Crystal record: Hf2VSe4Te2 (P3m1)

This crystal was modelled from Mo2VSe4Te2 (P3m1) by replacing Mo by Hf.

How was it computed?
The geometry is from rev-vdW-DF2 (VASP, 500 eV cutoff) under symmetry constraints. Single-point runs followed with r2SCAN+D3(BJ) (VASP).

Computing times, on virtual CPUs of a shared Intel Xeon server
Method | k-points | One run
rev-vdW-DF2 (VASP) | 10×10×2 | not given
r2SCAN+D3(BJ) (VASP) | 10×10×2 | not given
PBEsol+DMFT (w2dynamics) | 10×10×2 | 5.4 min on 8 CPUs
One run is the wall time to compute the 9-atom cell from scratch, at fixed geometry with those k-points, plus any analysis of its bands, orbitals and charges, which differs between methods. DMFT's k-points and times are for primitive cells, which can have fewer atoms, and one run covers its bands and all the iterations of its loop.

A machine-learned potential finds that this structure, once disturbed, distorts and gains at least 15 meV per atom. The density of states is a broadened average over interpolated bands, and can be 20% or more from the value at the Fermi level itself. The spins were started parallel, and another order may lie lower.

Where are the atoms?
Trigonal, P3m1 (No. 156), with a = 3.629 Å, c = 20.268 Å
V 1a (0, 0, 0.9999)
Se 1a (0, 0, 0.5911), 1a (0, 0, 0.7572), 1b (1/3, 2/3, 0.2718), 1b (1/3, 2/3, 0.4382)
Hf 1a (0, 0, 0.3550), 1b (1/3, 2/3, 0.6737)
Te 1b (1/3, 2/3, 0.0855), 1b (1/3, 2/3, 0.9145)

What does the calculation predict?
Formation energy (eV/atom): rev-vdW-DF2 gives −0.868
Spin moment per atom (μB): rev-vdW-DF2 gives 0.10, r2SCAN+D3(BJ) gives 0.11
Volume per atom (Å³): rev-vdW-DF2 gives 25.68
Density of states at E_F (states/eV per atom): rev-vdW-DF2 gives 0.29, r2SCAN+D3(BJ) gives 0.17

It has no band gap in rev-vdW-DF2, and the states at the Fermi level are mainly V d and Hf d. The hybrid HSE06+D3(BJ) in the program VASP has no result, as it failed a test of convergence. Dynamical mean-field theory (PBEsol+DMFT in w2dynamics; U = 4.9 eV and J = 0.64 eV on V d; a static U of 3 eV on Se p and 2 eV on Te p) describes the paramagnet at 600 K. Such results depend on U and J, and some true Mott insulators stay metals. The paramagnet is a metal whose quasiparticles are damped, so its mass enhancement is rough. It has a mass enhancement of 1.8 and unscreened d moments of up to 0.8 μB.